Relaxed structures: RbScHgBr6

In RbScHgBr6, every Hg atom was replaced by Mg, Zn or Cd. Each began in the structure of RbScHgBr6, and the atoms and the lattice relaxed within its symmetry.

RbScHgBr6 (P312), relaxed in TM (VASP):
{"group": "P312", "cell": {"a": 7.059, "c": 7.495}, "sites": [["Br", "6l", 0.3162, 0.0265, 0.29], ["Hg", "1f", "2/3", "1/3", 0.5], ["Rb", "1c", "1/3", "2/3", 0], ["Sc", "1b", 0, 0, 0.5]]}

RbScHgBr6 (P312), relaxed in LDA (SIESTA) (doubtful: it relaxed to a cell whose proportions differ from the given one's by over 8%):
{"group": "P312", "cell": {"a": 7.009, "c": 6.541}, "sites": [["Br", "6l", 0.3183, 0.0512, 0.258], ["Hg", "1f", "2/3", "1/3", 0.5], ["Rb", "1c", "1/3", "2/3", 0], ["Sc", "1b", 0, 0, 0.5]]}

RbScMgBr6 (P312), relaxed in PBEsol (our DFT code) (doubtful: two programs disagree under PBEsol):
{"group": "P312", "cell": {"a": 6.838, "c": 7.644}, "sites": [["Br", "6l", 0.3305, 0.0344, 0.3006], ["Mg", "1f", "2/3", "1/3", 0.5], ["Rb", "1c", "1/3", "2/3", 0], ["Sc", "1b", 0, 0, 0.5]]}

RbScMgBr6 (P312), relaxed in TM (VASP):
{"group": "P312", "cell": {"a": 6.811, "c": 7.695}, "sites": [["Br", "6l", 0.3329, 0.0299, 0.302], ["Mg", "1f", "2/3", "1/3", 0.5], ["Rb", "1c", "1/3", "2/3", 0], ["Sc", "1b", 0, 0, 0.5]]}

RbScZnBr6 (P312), relaxed in PBEsol (our DFT code):
{"group": "P312", "cell": {"a": 6.761, "c": 7.67}, "sites": [["Br", "6l", 0.3369, 0.0377, 0.3038], ["Rb", "1c", "1/3", "2/3", 0], ["Sc", "1b", 0, 0, 0.5], ["Zn", "1f", "2/3", "1/3", 0.5]]}

RbScZnBr6 (P312), relaxed in TM (VASP):
{"group": "P312", "cell": {"a": 6.741, "c": 7.715}, "sites": [["Br", "6l", 0.338, 0.0323, 0.3042], ["Rb", "1c", "1/3", "2/3", 0], ["Sc", "1b", 0, 0, 0.5], ["Zn", "1f", "2/3", "1/3", 0.5]]}

RbScZnBr6 (P312), relaxed in LDA (SIESTA) (doubtful: it relaxed to a cell whose proportions differ from the given one's by over 8%):
{"group": "P312", "cell": {"a": 6.767, "c": 6.668}, "sites": [["Br", "6l", 0.3373, 0.0615, 0.2701], ["Rb", "1c", "1/3", "2/3", 0], ["Sc", "1b", 0, 0, 0.5], ["Zn", "1f", "2/3", "1/3", 0.5]]}

RbScCdBr6 (P312), relaxed in PBEsol (our DFT code):
{"group": "P312", "cell": {"a": 6.985, "c": 7.565}, "sites": [["Br", "6l", 0.3205, 0.0314, 0.295], ["Cd", "1f", "2/3", "1/3", 0.5], ["Rb", "1c", "1/3", "2/3", 0], ["Sc", "1b", 0, 0, 0.5]]}
